Crystal record: Co2NiAl3 (C2/m)

The starting structure is that of Al (Fm-3m), with 1/6 of the Al replaced by Ni and 1/3 of the Al replaced by Co in one ordered arrangement.

Method
We optimised the atoms and lattice with plane-wave r2SCAN, keeping the symmetry. For comparison we relaxed it with the hybrid HSE06, PBEsol and the machine-learned potential PET-OMat-S.

Computing times, on virtual CPUs of a shared AMD EPYC server
Method | k-points | One run
r2SCAN | 11×11×8 | 89 s on 1 CPU
PBEsol | 11×11×8 | 63 s on 1 CPU
r2SCAN+rVV10 | 11×11×8 | 52 s on 1 CPU
HSE06 | 9×9×7 | 66 s on 4 CPUs
PET-OMat-S | n/a | under 1 s on 1 CPU
One run is the wall time to compute the 6-atom cell from scratch, at fixed geometry with those k-points, plus any analysis of its bands, orbitals and charges, which differs between methods.

The properties listed below are for a state with no moment on Co or Ni. HSE06 tends to make a metal's bands too wide and its moments too large, so a GGA is often nearer to measurement. The density of states is a broadened average over interpolated bands, and can be 20% or more from the value at the Fermi level itself.

Structure
The crystal is monoclinic (C2/m). Its primitive cell in POSCAR format:
Co2NiAl3
1.0
4.5915 0.0001 -0.0088
3.0192 3.4592 -0.0088
-1.8729 -0.8513 4.4651
Al Co Ni
3 2 1
Direct
0.6565 0.6565 0.7827
0.3435 0.3435 0.2173
0 0 0
0.6579 0.6579 0.2869
0.3421 0.3421 0.7131
0 0 0.5

Stability
At 0 K, r2SCAN finds no imaginary vibration at the zone centre.

Properties
Property | r2SCAN | HSE06 | PBEsol | PET-OMat-S
Formation energy (eV/atom) | −0.361 | −0.252 | −0.442 | −0.417
Volume per atom (Å³) | 11.81 | 11.73 | 11.80 | 12.18
Bulk modulus (GPa) | n/a | 173 | 172 | 152
Density of states at E_F (states/eV per atom) | 0.43 | 0.22 | 0.46 | n/a
Shear modulus (GPa) | n/a | 99 | 94 | 71
Debye temperature from elasticity (K) | n/a | 588 | 575 | 503
Highest phonon at Γ (cm⁻¹) | 416 | 408 | 409 | 396

It has no band gap in r2SCAN, and the states at the Fermi level are mainly Co d. It has none in HSE06 either. The force field MEAM has no result, as it relaxes the parent to another structure.